Computed properties of Hg4SnSe3Te2 (R3m)

Hg4SnSe3Te2 was modelled from Pb4SnSe3Te2 (R3m; itself made from Pb4SnSe5 by substitution) by replacing Pb by Hg.

Structure relaxed by r2SCAN in our DFT code. Relaxed separately: PBEsol (our DFT code) and the machine-learned potential PET-OMAD-S.

Computing times, on virtual CPUs of a shared AMD EPYC server
Method | k-points | One run
r2SCAN (our DFT code) | 9×9×9 | 5.1 min on 4 CPUs
PBEsol (our DFT code) | 9×9×9 | 4.6 min on 2 CPUs
TPSS (VASP) | 9×9×9 | not given
TM (VASP) | 9×9×9 | not given
HSE06 (our DFT code) | 5×5×5 | 3.1 min on 8 CPUs
PET-OMAD-S | n/a | under 1 s on 1 CPU
One run is the wall time to compute the 10-atom cell from scratch, at fixed geometry with those k-points, plus any analysis of its bands, orbitals and charges, which differs between methods.

A machine-learned potential finds that this structure, once disturbed, distorts and gains at least 83 meV per atom. The density of states is a broadened average over interpolated bands, and can be 20% or more from the value at the Fermi level itself.

data_Hg4SnSe3Te2
_symmetry_space_group_name_H-M 'R3m'
_symmetry_Int_Tables_number 160
_cell_length_a 4.193
_cell_length_b 4.193
_cell_length_c 51.32
_cell_angle_alpha 90
_cell_angle_beta 90
_cell_angle_gamma 120
loop_
_atom_site_label
_atom_site_fract_x
_atom_site_fract_y
_atom_site_fract_z
Se1 0 0 0.3002
Se2 0 0 0.9036
Se3 0 0 0.6969
Sn1 0 0 0.9982
Te1 0 0 0.5022
Te2 0 0 0.0978
Hg1 0 0 0.3975
Hg2 0 0 0.8006
Hg3 0 0 0.2041
Hg4 0 0 0.5988

Method | Formation energy (eV/atom) | Volume per atom (Å³) | Density of states at E_F (states/eV per atom) | Highest phonon at Γ (cm⁻¹)
r2SCAN | −0.168 | 26.05 | 0.31 | 153
PBEsol | −0.176 | 25.06 | 0.31 | 152
PET-OMAD-S | −0.168 | 25.01 | n/a | 142

It has no band gap in r2SCAN, and the states at the Fermi level are mainly Te p and Se p. With 12×12×12 k-points in place of 9×9×9, r2SCAN gives a density of states at E_F of 0.34 states/eV per atom.

At 0 K, r2SCAN finds it unstable, with imaginary vibration at the zone centre (down to 27i cm⁻¹), though PBEsol finds no imaginary vibration at the zone centre.